Relaxed structures: MgCd2Zn2O5

Biaxial strain was applied to MgCd2Zn2O5 in the (001) plane. Positive strain is tensile. Indices refer to the conventional cell of the ordered crystal (I-4m2). The atoms and the rest of the lattice relaxed, so that the only stress is the imposed one.

MgCd2Zn2O5 (I-4m2), relaxed in PBEsol (VASP):
{"group": "I-4m2", "cell": {"a": 3.344, "c": 24.093}, "sites": [["Cd", "4e", 0, 0, 0.3972], ["Mg", "2a", 0, 0, 0], ["O", "2c", 0, 0.5, 0.25], ["O", "4f", 0, 0.5, 0.0441], ["O", "4f", 0, 0.5, 0.6614], ["Zn", "4e", 0, 0, 0.2057]]}

MgCd2Zn2O5 (I-4m2), relaxed in LDA (Quantum ESPRESSO):
{"group": "I-4m2", "cell": {"a": 3.297, "c": 23.809}, "sites": [["Cd", "4e", 0, 0, 0.3971], ["Mg", "2a", 0, 0, 0], ["O", "2c", 0, 0.5, 0.25], ["O", "4f", 0, 0.5, 0.0443], ["O", "4f", 0, 0.5, 0.6616], ["Zn", "4e", 0, 0, 0.2058]]}

MgCd2Zn2O5 (I-4m2), relaxed in SCAN+rVV10 (VASP):
{"group": "I-4m2", "cell": {"a": 3.333, "c": 24.035}, "sites": [["Cd", "4e", 0, 0, 0.3972], ["Mg", "2a", 0, 0, 0], ["O", "2c", 0, 0.5, 0.25], ["O", "4f", 0, 0.5, 0.0437], ["O", "4f", 0, 0.5, 0.6617], ["Zn", "4e", 0, 0, 0.2058]]}

MgCd2Zn2O5 (I-4m2), -1.6% biaxial strain in the (001) plane, relaxed in r2SCAN (VASP):
{"group": "I-4m2", "cell": {"a": 3.291, "c": 24.758}, "sites": [["Cd", "4e", 0, 0, 0.3975], ["Mg", "2a", 0, 0, 0], ["O", "2c", 0, 0.5, 0.25], ["O", "4f", 0, 0.5, 0.0438], ["O", "4f", 0, 0.5, 0.661], ["Zn", "4e", 0, 0, 0.2055]]}

MgCd2Zn2O5 (I-4m2), -1.6% biaxial strain in the (001) plane, relaxed in PBEsol (VASP):
{"group": "I-4m2", "cell": {"a": 3.291, "c": 24.673}, "sites": [["Cd", "4e", 0, 0, 0.3974], ["Mg", "2a", 0, 0, 0], ["O", "2c", 0, 0.5, 0.25], ["O", "4f", 0, 0.5, 0.0442], ["O", "4f", 0, 0.5, 0.661], ["Zn", "4e", 0, 0, 0.2054]]}

MgCd2Zn2O5 (I-4m2), -1.6% biaxial strain in the (001) plane, relaxed in SCAN+rVV10 (VASP):
{"group": "I-4m2", "cell": {"a": 3.28, "c": 24.629}, "sites": [["Cd", "4e", 0, 0, 0.3977], ["Mg", "2a", 0, 0, 0], ["O", "2c", 0, 0.5, 0.25], ["O", "4f", 0, 0.5, 0.0437], ["O", "4f", 0, 0.5, 0.661], ["Zn", "4e", 0, 0, 0.2054]]}

MgCd2Zn2O5 (I-4m2), -0.8% biaxial strain in the (001) plane, relaxed in r2SCAN (VASP):
{"group": "I-4m2", "cell": {"a": 3.318, "c": 24.481}, "sites": [["Cd", "4e", 0, 0, 0.3974], ["Mg", "2a", 0, 0, 0], ["O", "2c", 0, 0.5, 0.25], ["O", "4f", 0, 0.5, 0.0438], ["O", "4f", 0, 0.5, 0.6613], ["Zn", "4e", 0, 0, 0.2057]]}

MgCd2Zn2O5 (I-4m2), -0.8% biaxial strain in the (001) plane, relaxed in PBEsol (VASP):
{"group": "I-4m2", "cell": {"a": 3.317, "c": 24.388}, "sites": [["Cd", "4e", 0, 0, 0.3973], ["Mg", "2a", 0, 0, 0], ["O", "2c", 0, 0.5, 0.25], ["O", "4f", 0, 0.5, 0.0442], ["O", "4f", 0, 0.5, 0.6612], ["Zn", "4e", 0, 0, 0.2055]]}

MgCd2Zn2O5 (I-4m2), -0.8% biaxial strain in the (001) plane, relaxed in SCAN+rVV10 (VASP):
{"group": "I-4m2", "cell": {"a": 3.306, "c": 24.34}, "sites": [["Cd", "4e", 0, 0, 0.3975], ["Mg", "2a", 0, 0, 0], ["O", "2c", 0, 0.5, 0.25], ["O", "4f", 0, 0.5, 0.0437], ["O", "4f", 0, 0.5, 0.6613], ["Zn", "4e", 0, 0, 0.2056]]}

MgCd2Zn2O5 (I-4m2), +0.8% biaxial strain in the (001) plane, relaxed in r2SCAN (VASP):
{"group": "I-4m2", "cell": {"a": 3.371, "c": 23.882}, "sites": [["Cd", "4e", 0, 0, 0.3971], ["Mg", "2a", 0, 0, 0], ["O", "2c", 0, 0.5, 0.25], ["O", "4f", 0, 0.5, 0.0437], ["O", "4f", 0, 0.5, 0.6619], ["Zn", "4e", 0, 0, 0.2061]]}

MgCd2Zn2O5 (I-4m2), +0.8% biaxial strain in the (001) plane, relaxed in PBEsol (VASP):
{"group": "I-4m2", "cell": {"a": 3.371, "c": 23.788}, "sites": [["Cd", "4e", 0, 0, 0.3971], ["Mg", "2a", 0, 0, 0], ["O", "2c", 0, 0.5, 0.25], ["O", "4f", 0, 0.5, 0.0441], ["O", "4f", 0, 0.5, 0.6617], ["Zn", "4e", 0, 0, 0.2059]]}

MgCd2Zn2O5 (I-4m2), +0.8% biaxial strain in the (001) plane, relaxed in SCAN+rVV10 (VASP):
{"group": "I-4m2", "cell": {"a": 3.36, "c": 23.738}, "sites": [["Cd", "4e", 0, 0, 0.3969], ["Mg", "2a", 0, 0, 0], ["O", "2c", 0, 0.5, 0.25], ["O", "4f", 0, 0.5, 0.0438], ["O", "4f", 0, 0.5, 0.6622], ["Zn", "4e", 0, 0, 0.2063]]}

MgCd2Zn2O5 (I-4m2), +1.6% biaxial strain in the (001) plane, relaxed in r2SCAN (VASP):
{"group": "I-4m2", "cell": {"a": 3.398, "c": 23.567}, "sites": [["Cd", "4e", 0, 0, 0.3971], ["Mg", "2a", 0, 0, 0], ["O", "2c", 0, 0.5, 0.25], ["O", "4f", 0, 0.5, 0.0436], ["O", "4f", 0, 0.5, 0.6621], ["Zn", "4e", 0, 0, 0.2062]]}

MgCd2Zn2O5 (I-4m2), +1.6% biaxial strain in the (001) plane, relaxed in PBEsol (VASP):
{"group": "I-4m2", "cell": {"a": 3.398, "c": 23.474}, "sites": [["Cd", "4e", 0, 0, 0.397], ["Mg", "2a", 0, 0, 0], ["O", "2c", 0, 0.5, 0.25], ["O", "4f", 0, 0.5, 0.044], ["O", "4f", 0, 0.5, 0.662], ["Zn", "4e", 0, 0, 0.206]]}

MgCd2Zn2O5 (I-4m2), +1.6% biaxial strain in the (001) plane, relaxed in LDA (Quantum ESPRESSO):
{"group": "I-4m2", "cell": {"a": 3.35, "c": 23.189}, "sites": [["Cd", "4e", 0, 0, 0.3969], ["Mg", "2a", 0, 0, 0], ["O", "2c", 0, 0.5, 0.25], ["O", "4f", 0, 0.5, 0.0442], ["O", "4f", 0, 0.5, 0.6621], ["Zn", "4e", 0, 0, 0.2061]]}

MgCd2Zn2O5 (I-4m2), +1.6% biaxial strain in the (001) plane, relaxed in SCAN+rVV10 (VASP):
{"group": "I-4m2", "cell": {"a": 3.386, "c": 23.415}, "sites": [["Cd", "4e", 0, 0, 0.3971], ["Mg", "2a", 0, 0, 0], ["O", "2c", 0, 0.5, 0.25], ["O", "4f", 0, 0.5, 0.0435], ["O", "4f", 0, 0.5, 0.6622], ["Zn", "4e", 0, 0, 0.2063]]}

MgCd2Zn2O5 (I-4m2), +1.6% biaxial strain in the (001) plane, other dimensions held, relaxed in r2SCAN (VASP):
{"group": "I-4m2", "cell": {"a": 3.398, "c": 24.189}, "sites": [["Cd", "4e", 0, 0, 0.3971], ["Mg", "2a", 0, 0, 0], ["O", "2c", 0, 0.5, 0.25], ["O", "4f", 0, 0.5, 0.0439], ["O", "4f", 0, 0.5, 0.6617], ["Zn", "4e", 0, 0, 0.206]]}

MgCd2Zn2O5 (I-4m2), +1.6% biaxial strain in the (001) plane, other dimensions held, relaxed in PBEsol (VASP):
{"group": "I-4m2", "cell": {"a": 3.398, "c": 24.093}, "sites": [["Cd", "4e", 0, 0, 0.397], ["Mg", "2a", 0, 0, 0], ["O", "2c", 0, 0.5, 0.25], ["O", "4f", 0, 0.5, 0.0443], ["O", "4f", 0, 0.5, 0.6616], ["Zn", "4e", 0, 0, 0.2058]]}

MgCd2Zn2O5 (I-4m2), +1.6% biaxial strain in the (001) plane, other dimensions held, relaxed in SCAN+rVV10 (VASP):
{"group": "I-4m2", "cell": {"a": 3.386, "c": 24.037}, "sites": [["Cd", "4e", 0, 0, 0.397], ["Mg", "2a", 0, 0, 0], ["O", "2c", 0, 0.5, 0.25], ["O", "4f", 0, 0.5, 0.0439], ["O", "4f", 0, 0.5, 0.662], ["Zn", "4e", 0, 0, 0.2062]]}
